Orthorhombic In3PSb2 from first principles

This crystal was derived from In3PSb2 (I4/mmm; itself made from InSb by substitution) by rearranging the P and Sb atoms into a pattern of space group Cmcm.

Method
We optimised the atoms and lattice with plane-wave PBE in VASP, keeping the symmetry. For comparison we relaxed it with the machine-learned potential MACE-MPA-0.

Computing times, on virtual CPUs of a shared server
Method | k-points | One run
PBE (VASP) | 6×6×6 | 3.1 min on 4 CPUs
SCAN (VASP) | 6×6×6 | 12 min on 6 CPUs
MACE-MPA-0 | n/a | under 1 s on 1 CPU
One run is the wall time to compute the 12-atom cell from scratch, at fixed geometry with those k-points, plus any analysis of its bands, orbitals and charges, which differs between methods.

An atom moved by 0.9 Å as the cell relaxed, so its bonds may not be those that it was built with. The density of states is a broadened average over interpolated bands, and can be 20% or more from the value at the Fermi level itself. The formation energy's elemental references include orthorhombic P.

Structure
data_In3PSb2
_symmetry_space_group_name_H-M 'Cmcm'
_symmetry_Int_Tables_number 63
_cell_length_a 5.841
_cell_length_b 19.214
_cell_length_c 5.629
_cell_angle_alpha 90
_cell_angle_beta 90
_cell_angle_gamma 90
loop_
_atom_site_label
_atom_site_fract_x
_atom_site_fract_y
_atom_site_fract_z
Sb1 0 0.2402 0.25
In1 0 0.4233 0.25
In2 0 0.0536 0.25
In3 0 0.7028 0.25
P1 0 0.5658 0.25
Sb2 0 0.1115 0.75

Properties
Property | Method and value
Formation energy (eV/atom) | PBE gives 0.035, MACE-MPA-0 gives 0.013
Volume per atom (Å³) | PBE gives 26.32, MACE-MPA-0 gives 26.41
Bulk modulus (GPa) | MACE-MPA-0 gives 41
Density of states within 0.4 eV of E_F (states/eV per atom) | PBE gives 0.45

It has no band gap in PBE.

Stability
At 0 K, MACE-MPA-0 finds a vibration that is very soft or unstable. In PBE it is unstable against its elements.